Relaxed structures: InGaN2

Shear strain was applied to InGaN2 between [0001] and [1-100]. The strain is the decrease of the right angle between them, in hundredths of a radian. Indices refer to the conventional cell of the ordered crystal (P3m1). Only the atoms relaxed in the strained cells.

InGaN2 (P3m1), +1.2% shear strain between [0001] and [1-100], relaxed in PBEsol (VASP):
{"group": "Cm", "cell": {"a": 5.809, "b": 3.354, "c": 5.501, "beta": 90.69}, "sites": [["Ga", "2a", 0.4996, 0.5, 0.5022], ["In", "2a", 0.3348, 0, 0.0008], ["N", "2a", 0.0001, 0, 0.8517], ["N", "2a", 0.3322, 0, 0.3954]]}

InGaN2 (P3m1), +1.2% shear strain between [0001] and [1-100], relaxed in LDA (SIESTA):
{"group": "Cm", "cell": {"a": 5.777, "b": 3.335, "c": 5.478, "beta": 90.69}, "sites": [["Ga", "2a", 0.4996, 0.5, 0.502], ["In", "2a", 0.3348, 0, 0.0012], ["N", "2a", 0.0001, 0, 0.8518], ["N", "2a", 0.3322, 0, 0.395]]}

InGaN2 (P3m1), +2.4% shear strain between [0001] and [1-100], relaxed in PBEsol (VASP):
{"group": "Cm", "cell": {"a": 5.81, "b": 3.354, "c": 5.501, "beta": 91.38}, "sites": [["Ga", "2a", 0.4992, 0.5, 0.5022], ["In", "2a", 0.3363, 0, 0.0008], ["N", "2a", 0.0001, 0, 0.8517], ["N", "2a", 0.3311, 0, 0.3953]]}

InGaN2 (P3m1), +2.4% shear strain between [0001] and [1-100], relaxed in LDA (SIESTA):
{"group": "Cm", "cell": {"a": 5.777, "b": 3.335, "c": 5.478, "beta": 91.38}, "sites": [["Ga", "2a", 0.4992, 0.5, 0.502], ["In", "2a", 0.3363, 0, 0.0013], ["N", "2a", 0.0001, 0, 0.8518], ["N", "2a", 0.3311, 0, 0.3949]]}

InGaN2 (P3m1), +3.6% shear strain between [0001] and [1-100], relaxed in PBEsol (VASP):
{"group": "Cm", "cell": {"a": 5.81, "b": 3.354, "c": 5.501, "beta": 92.06}, "sites": [["Ga", "2a", 0.4987, 0.5, 0.5022], ["In", "2a", 0.3379, 0, 0.0009], ["N", "2a", 0.0002, 0, 0.8517], ["N", "2a", 0.3299, 0, 0.3952]]}

InGaN2 (P3m1), +3.6% shear strain between [0001] and [1-100], relaxed in r2SCAN (VASP):
{"group": "Cm", "cell": {"a": 5.829, "b": 3.365, "c": 5.511, "beta": 92.06}, "sites": [["Ga", "2a", 0.4984, 0.5, 0.5025], ["In", "2a", 0.3381, 0, 0.0001], ["N", "2a", 0.0004, 0, 0.8522], ["N", "2a", 0.3297, 0, 0.3952]]}

InGaN2 (P3m1), +3.6% shear strain between [0001] and [1-100], relaxed in LDA (SIESTA):
{"group": "Cm", "cell": {"a": 5.778, "b": 3.335, "c": 5.479, "beta": 92.06}, "sites": [["Ga", "2a", 0.4988, 0.5, 0.5021], ["In", "2a", 0.3378, 0, 0.0013], ["N", "2a", 0.0001, 0, 0.8518], ["N", "2a", 0.33, 0, 0.3948]]}
